Relaxed structures: FeCoAl2

The amount of Ni in FeCoAl2 was varied, by putting it in place of one Fe atom in cells of 32 and 16 atoms. In each cell the atoms and the lattice relaxed.

Ni substituting for Fe in FeCoAl2 (I41/amd), 12.5% Ni, spin-polarized, relaxed in PBEsol:
32
Lattice="-2.8358 2.825 5.6666 2.8358 -2.825 5.6666 5.6717 5.6501 0" pbc="T T T"
Fe 1.418 1.413 0.008
Al 2.845 2.836 1.395
Al 5.662 5.639 1.395
Co 1.422 -1.401 2.84
Fe -1.389 1.411 2.816
Ni 1.418 1.413 2.835
Fe 4.225 1.414 2.816
Co 1.414 4.226 2.84
Co 4.254 4.238 2.817
Al 5.665 2.813 4.237
Al 2.842 5.662 4.237
Al 2.862 -0.007 4.256
Al -0.027 2.832 4.256
Al 2.855 2.835 4.253
Al 5.652 5.64 4.253
Co 1.424 -1.411 5.639
Co 1.418 1.413 5.648
Co 1.412 4.236 5.639
Fe 4.247 1.424 5.677
Fe 4.254 4.238 5.666
Fe 4.261 7.052 5.677
Al 2.824 0.008 7.064
Al 0.011 2.817 7.064
Al 2.832 2.839 7.086
Al 5.674 2.836 7.083
Al 2.833 5.639 7.083
Al 5.676 5.636 7.086
Co 1.418 1.413 8.483
Fe 4.254 4.238 8.5
Al 2.822 2.84 9.906
Al 5.685 5.635 9.906
Co 4.254 4.238 11.328

Ni substituting for Fe in FeCoAl2 (I41/amd), 25% Ni, spin-polarized, relaxed in PBEsol:
16
Lattice="0 5.6783 0 -5.6501 0 0 2.8251 2.8391 5.6615" pbc="T T T"
Fe -4.238 1.42 0.024
Fe -4.238 4.259 0.014
Al -2.817 2.848 1.394
Al -0.008 2.848 1.394
Al -2.817 5.669 1.394
Al -0.008 5.669 1.394
Fe -1.413 1.42 2.801
Co -1.413 4.259 2.808
Co 1.413 4.259 2.848
Ni 1.413 7.098 2.839
Al -2.793 2.845 4.254
Al -0.032 2.845 4.254
Al -2.793 5.672 4.254
Al -0.032 5.672 4.254
Co 1.413 4.259 5.632
Co 1.413 7.098 5.627
